Relaxed structures: GeSi2C2Sn

One point defect at a time was put into GeSi2C2Sn: Sn-on-Si antisite (3-fold site); Ge vacancy; Sn-on-Ge antisite. The perfect cell has 36 atoms. Its lattice was held, and the atoms relaxed.

GeSi2C2Sn (P63mc), relaxed in r2SCAN:
{"group": "P6_3mc", "cell": {"a": 3.496, "c": 17.654}, "sites": [["C", "2b", "1/3", "2/3", 0.211], ["C", "2b", "1/3", "2/3", 0.5414], ["Ge", "2b", "1/3", "2/3", 0.8767], ["Si", "2b", "1/3", "2/3", 0.0109], ["Si", "2b", "1/3", "2/3", 0.3177], ["Sn", "2b", "1/3", "2/3", 0.6673]]}

GeSi2C2Sn (P63mc), relaxed in PBEsol:
{"group": "P6_3mc", "cell": {"a": 3.472, "c": 17.704}, "sites": [["C", "2b", "1/3", "2/3", 0.4589], ["C", "2b", "1/3", "2/3", 0.7894], ["Ge", "2b", "1/3", "2/3", 0.1219], ["Si", "2b", "1/3", "2/3", 0.6834], ["Si", "2b", "1/3", "2/3", 0.9879], ["Sn", "2b", "1/3", "2/3", 0.3335]]}

A neutral Sn-on-Si antisite (3-fold site) in GeSi2C2Sn (P63mc), 36-atom cell, relaxed in r2SCAN:
{"group": "P31m", "cell": {"a": 6.055, "c": 17.654}, "sites": [["C", "1a", 0, 0, 0.2916], ["C", "1a", 0, 0, 0.9581], ["C", "2b", "1/3", "2/3", 0.2857], ["C", "2b", "1/3", "2/3", 0.96], ["C", "3c", 0, 0.3366, 0.7909], ["C", "3c", 0, 0.3737, 0.4553], ["Ge", "1a", 0, 0, 0.6344], ["Ge", "2b", "1/3", "2/3", 0.6222], ["Ge", "3c", 0, 0.33, 0.1229], ["Si", "1a", 0, 0, 0.1842], ["Si", "2b", "1/3", "2/3", 0.1797], ["Si", "2b", "1/3", "2/3", 0.4865], ["Si", "3c", 0, 0.3317, 0.9894], ["Si", "3c", 0, 0.3417, 0.6843], ["Sn", "1a", 0, 0, 0.4908], ["Sn", "1a", 0, 0, 0.8323], ["Sn", "2b", "1/3", "2/3", 0.8348], ["Sn", "3c", 0, 0.3397, 0.3307]]}

A neutral Sn-on-Si antisite (3-fold site) in GeSi2C2Sn (P63mc), 36-atom cell, relaxed in PBEsol:
{"group": "P31m", "cell": {"a": 6.014, "c": 17.704}, "sites": [["C", "1a", 0, 0, 0.0418], ["C", "1a", 0, 0, 0.7077], ["C", "2b", "1/3", "2/3", 0.0397], ["C", "2b", "1/3", "2/3", 0.714], ["C", "3c", 0, 0.6224, 0.5447], ["C", "3c", 0, 0.6633, 0.2087], ["Ge", "1a", 0, 0, 0.3672], ["Ge", "2b", "1/3", "2/3", 0.3793], ["Ge", "3c", 0, 0.6706, 0.8786], ["Si", "1a", 0, 0, 0.8143], ["Si", "2b", "1/3", "2/3", 0.5145], ["Si", "2b", "1/3", "2/3", 0.8193], ["Si", "3c", 0, 0.6576, 0.3144], ["Si", "3c", 0, 0.6684, 0.0117], ["Sn", "1a", 0, 0, 0.1669], ["Sn", "1a", 0, 0, 0.511], ["Sn", "2b", "1/3", "2/3", 0.1641], ["Sn", "3c", 0, 0.66, 0.6683]]}

A neutral Ge vacancy in GeSi2C2Sn (P63mc), 36-atom cell, relaxed in r2SCAN:
{"group": "P31m", "cell": {"a": 6.055, "c": 17.654}, "sites": [["C", "1a", 0, 0, 0.461], ["C", "1a", 0, 0, 0.7899], ["C", "2b", "1/3", "2/3", 0.4555], ["C", "2b", "1/3", "2/3", 0.7891], ["C", "3c", 0, 0.6559, 0.9599], ["C", "3c", 0, 0.676, 0.286], ["Ge", "2b", "1/3", "2/3", 0.1255], ["Ge", "3c", 0, 0.6658, 0.6225], ["Si", "1a", 0, 0, 0.0036], ["Si", "1a", 0, 0, 0.684], ["Si", "2b", "1/3", "2/3", 0.6841], ["Si", "2b", "1/3", "2/3", 0.9891], ["Si", "3c", 0, 0.6645, 0.4874], ["Si", "3c", 0, 0.7425, 0.1799], ["Sn", "1a", 0, 0, 0.337], ["Sn", "2b", "1/3", "2/3", 0.326], ["Sn", "3c", 0, 0.6661, 0.8355]]}

A neutral Ge vacancy in GeSi2C2Sn (P63mc), 36-atom cell, relaxed in PBEsol:
{"group": "P31m", "cell": {"a": 6.014, "c": 17.704}, "sites": [["C", "1a", 0, 0, 0.2096], ["C", "1a", 0, 0, 0.5393], ["C", "2b", "1/3", "2/3", 0.2099], ["C", "2b", "1/3", "2/3", 0.5453], ["C", "3c", 0, 0.3235, 0.7148], ["C", "3c", 0, 0.3415, 0.039], ["Ge", "2b", "1/3", "2/3", 0.8742], ["Ge", "3c", 0, 0.3345, 0.3787], ["Si", "1a", 0, 0, 0.3149], ["Si", "1a", 0, 0, 0.9952], ["Si", "2b", "1/3", "2/3", 0.0102], ["Si", "2b", "1/3", "2/3", 0.3146], ["Si", "3c", 0, 0.2522, 0.8207], ["Si", "3c", 0, 0.3359, 0.5142], ["Sn", "1a", 0, 0, 0.6632], ["Sn", "2b", "1/3", "2/3", 0.675], ["Sn", "3c", 0, 0.3334, 0.163]]}

A neutral Sn-on-Ge antisite in GeSi2C2Sn (P63mc), 36-atom cell, relaxed in r2SCAN:
{"group": "P31m", "cell": {"a": 6.055, "c": 17.654}, "sites": [["C", "1a", 0, 0, 0.4592], ["C", "1a", 0, 0, 0.789], ["C", "2b", "1/3", "2/3", 0.4611], ["C", "2b", "1/3", "2/3", 0.787], ["C", "3c", 0, 0.6628, 0.9557], ["C", "3c", 0, 0.6632, 0.2923], ["Ge", "2b", "1/3", "2/3", 0.1225], ["Ge", "3c", 0, 0.6681, 0.6233], ["Si", "1a", 0, 0, 0.6824], ["Si", "1a", 0, 0, 0.9807], ["Si", "2b", "1/3", "2/3", 0.6808], ["Si", "2b", "1/3", "2/3", 0.9866], ["Si", "3c", 0, 0.6498, 0.1866], ["Si", "3c", 0, 0.6677, 0.4904], ["Sn", "1a", 0, 0, 0.1201], ["Sn", "1a", 0, 0, 0.3334], ["Sn", "2b", "1/3", "2/3", 0.3366], ["Sn", "3c", 0, 0.6644, 0.8304]]}

A neutral Sn-on-Ge antisite in GeSi2C2Sn (P63mc), 36-atom cell, relaxed in PBEsol:
{"group": "P31m", "cell": {"a": 6.014, "c": 17.704}, "sites": [["C", "1a", 0, 0, 0.2104], ["C", "1a", 0, 0, 0.5406], ["C", "2b", "1/3", "2/3", 0.2127], ["C", "2b", "1/3", "2/3", 0.5385], ["C", "3c", 0, 0.3367, 0.7072], ["C", "3c", 0, 0.3375, 0.044], ["Ge", "2b", "1/3", "2/3", 0.8793], ["Ge", "3c", 0, 0.3314, 0.3781], ["Si", "1a", 0, 0, 0.0207], ["Si", "1a", 0, 0, 0.3161], ["Si", "2b", "1/3", "2/3", 0.0148], ["Si", "2b", "1/3", "2/3", 0.3182], ["Si", "3c", 0, 0.3321, 0.5108], ["Si", "3c", 0, 0.3507, 0.8123], ["Sn", "1a", 0, 0, 0.6658], ["Sn", "1a", 0, 0, 0.8814], ["Sn", "2b", "1/3", "2/3", 0.6624], ["Sn", "3c", 0, 0.3357, 0.1686]]}
